Relaxed structures: Mo6IrCu

One point defect at a time was put into Mo6IrCu: Cu vacancy; Mo vacancy (next to 4 Ir and 8 Mo); Ir-on-Mo antisite (next to 4 Cu and 8 Mo). The perfect cell has 32 atoms. Its lattice was held, and the atoms relaxed.

A neutral Cu vacancy in Mo6IrCu (P4/mmm), 32-atom cell, relaxed in PBE (Quantum ESPRESSO):
{"group": "I4/mmm", "cell": {"a": 7.866, "c": 15.59}, "sites": [["Cu", "2b", 0, 0, 0.5], ["Cu", "4c", 0, 0.5, 0], ["Ir", "4d", 0, 0.5, 0.25], ["Ir", "4e", 0, 0, 0.2492], ["Mo", "8f", 0.25, 0.25, 0.25], ["Mo", "8h", 0.2495, 0.2495, 0], ["Mo", "16n", 0, 0.2492, 0.1216], ["Mo", "16n", 0, 0.2498, 0.3767]]}

A neutral Mo vacancy (next to 4 Ir and 8 Mo) in Mo6IrCu (P4/mmm), 32-atom cell, relaxed in PBE (Quantum ESPRESSO):
{"group": "I4/mmm", "cell": {"a": 7.866, "c": 15.59}, "sites": [["Cu", "8f", 0.25, 0.25, 0.25], ["Ir", "8h", 0.2498, 0.2498, 0.5], ["Mo", "2a", 0, 0, 0], ["Mo", "4c", 0, 0.5, 0], ["Mo", "4d", 0, 0.5, 0.25], ["Mo", "4e", 0, 0, 0.2514], ["Mo", "16n", 0, 0.2488, 0.3766], ["Mo", "16n", 0, 0.2505, 0.1287]]}

A neutral Ir-on-Mo antisite (next to 4 Cu and 8 Mo) in Mo6IrCu (P4/mmm), 32-atom cell, relaxed in PBE (Quantum ESPRESSO):
{"group": "I4/mmm", "cell": {"a": 7.866, "c": 15.59}, "sites": [["Cu", "8h", 0.246, 0.246, 0.5], ["Ir", "2b", 0, 0, 0.5], ["Ir", "8f", 0.25, 0.25, 0.25], ["Mo", "2a", 0, 0, 0], ["Mo", "4c", 0, 0.5, 0], ["Mo", "4d", 0, 0.5, 0.25], ["Mo", "4e", 0, 0, 0.2441], ["Mo", "16n", 0, 0.2452, 0.376], ["Mo", "16n", 0, 0.2551, 0.1221]]}
